Tetragonal Cd4SSe2Te from first principles

Cd4SSe2Te was modelled from Ge4SSe2Te (Pm; itself made from GeSe by substitution) by replacing Ge by Cd.

How was it computed?
The geometry is from rev-vdW-DF2 (VASP, 500 eV cutoff) under symmetry constraints.

Computing times, on virtual CPUs of a shared server
Method | k-points | One run
rev-vdW-DF2 (VASP) | 8×9×3 | 2.7 min on 2 CPUs
HSE06 (VASP) | 5×5×2 | 9.1 min on 8 CPUs
One run is the wall time to compute the 8-atom cell from scratch, at fixed geometry with those k-points, plus any analysis of its bands, orbitals and charges, which differs between methods.

An atom moved by 1.1 Å as the cell relaxed, so its bonds may not be those that it was built with. The density of states is a broadened average over interpolated bands, and can be 20% or more from the value at the Fermi level itself. The formation energy's elemental references include the S8 molecule.

Where are the atoms?
The crystal is tetragonal (P4mm). Its primitive cell in extended XYZ format, in Å:
8
Lattice="0.0159 0 4.0409 0 4.0409 0 -11.7688 0 0.0463" pbc="T T T"
S -10.385 0 1.051
Cd -10.379 2.02 3.072
Cd -1.452 0 1.016
Cd -7.759 0 1.041
Cd -4.207 2.02 3.047
Se -1.34 2.02 3.036
Se -4.23 0 1.027
Te -7.26 2.02 3.059

What does the calculation predict?
Method | Formation energy (eV/atom) | Volume per atom (Å³) | Density of states at E_F (states/eV per atom)
rev-vdW-DF2 | −0.434 | 24.02 | 0.19

It has no band gap in rev-vdW-DF2, and the states at the Fermi level are mainly Se p and Te p.